Relaxed structures: Zr2TiSn

In Zr2TiSn, every Sn atom was replaced by Ga or Sb. Each began in the structure of Zr2TiSn, and the atoms and the lattice relaxed within its symmetry.

Zr2TiSn (P4/mmm), relaxed in r2SCAN+D3(BJ)-ATM (our DFT code):
{"group": "P4/mmm", "cell": {"a": 4.299, "c": 4.454}, "sites": [["Sn", "1c", 0.5, 0.5, 0], ["Ti", "1a", 0, 0, 0], ["Zr", "2e", 0, 0.5, 0.5]]}

Zr2TiSn (P4/mmm), relaxed in SCAN+rVV10 (VASP):
{"group": "P4/mmm", "cell": {"a": 4.327, "c": 4.389}, "sites": [["Sn", "1c", 0.5, 0.5, 0], ["Ti", "1a", 0, 0, 0], ["Zr", "2e", 0, 0.5, 0.5]]}

Zr2TiGa (P4/mmm), relaxed in PBEsol (our DFT code):
{"group": "P4/mmm", "cell": {"a": 4.232, "c": 4.119}, "sites": [["Ga", "1c", 0.5, 0.5, 0], ["Ti", "1a", 0, 0, 0], ["Zr", "2e", 0, 0.5, 0.5]]}

Zr2TiGa (P4/mmm), relaxed in r2SCAN+D3(BJ)-ATM (our DFT code):
{"group": "P4/mmm", "cell": {"a": 4.265, "c": 4.142}, "sites": [["Ga", "1c", 0.5, 0.5, 0], ["Ti", "1a", 0, 0, 0], ["Zr", "2e", 0, 0.5, 0.5]]}

Zr2TiGa (P4/mmm), relaxed in SCAN+rVV10 (VASP):
{"group": "P4/mmm", "cell": {"a": 4.268, "c": 4.139}, "sites": [["Ga", "1c", 0.5, 0.5, 0], ["Ti", "1a", 0, 0, 0], ["Zr", "2e", 0, 0.5, 0.5]]}

Zr2TiSb (P4/mmm), relaxed in PBEsol (our DFT code):
{"group": "P4/mmm", "cell": {"a": 4.176, "c": 4.553}, "sites": [["Sb", "1c", 0.5, 0.5, 0], ["Ti", "1a", 0, 0, 0], ["Zr", "2e", 0, 0.5, 0.5]]}

Zr2TiSb (P4/mmm), relaxed in r2SCAN+D3(BJ)-ATM (our DFT code):
{"group": "P4/mmm", "cell": {"a": 4.206, "c": 4.586}, "sites": [["Sb", "1c", 0.5, 0.5, 0], ["Ti", "1a", 0, 0, 0], ["Zr", "2e", 0, 0.5, 0.5]]}

Zr2TiSb (P4/mmm), relaxed in SCAN+rVV10 (VASP):
{"group": "P4/mmm", "cell": {"a": 4.217, "c": 4.558}, "sites": [["Sb", "1c", 0.5, 0.5, 0], ["Ti", "1a", 0, 0, 0], ["Zr", "2e", 0, 0.5, 0.5]]}

Zr2TiGa (P4/mmm), held on the lattice of Zr2TiSn, relaxed in r2SCAN (our DFT code):
{"group": "P4/mmm", "cell": {"a": 4.324, "c": 4.458}, "sites": [["Ga", "1c", 0.5, 0.5, 0], ["Ti", "1a", 0, 0, 0], ["Zr", "2e", 0, 0.5, 0.5]]}

Zr2TiGa (P4/mmm), held on the lattice of Zr2TiSn, relaxed in PBEsol (our DFT code):
{"group": "P4/mmm", "cell": {"a": 4.211, "c": 4.526}, "sites": [["Ga", "1c", 0.5, 0.5, 0], ["Ti", "1a", 0, 0, 0], ["Zr", "2e", 0, 0.5, 0.5]]}

Zr2TiGa (P4/mmm), held on the lattice of Zr2TiSn, relaxed in r2SCAN+D3(BJ)-ATM (our DFT code):
{"group": "P4/mmm", "cell": {"a": 4.3, "c": 4.453}, "sites": [["Ga", "1c", 0.5, 0.5, 0], ["Ti", "1a", 0, 0, 0], ["Zr", "2e", 0, 0.5, 0.5]]}

Zr2TiGa (P4/mmm), held on the lattice of Zr2TiSn, relaxed in SCAN+rVV10 (VASP):
{"group": "P4/mmm", "cell": {"a": 4.327, "c": 4.388}, "sites": [["Ga", "1c", 0.5, 0.5, 0], ["Ti", "1a", 0, 0, 0], ["Zr", "2e", 0, 0.5, 0.5]]}
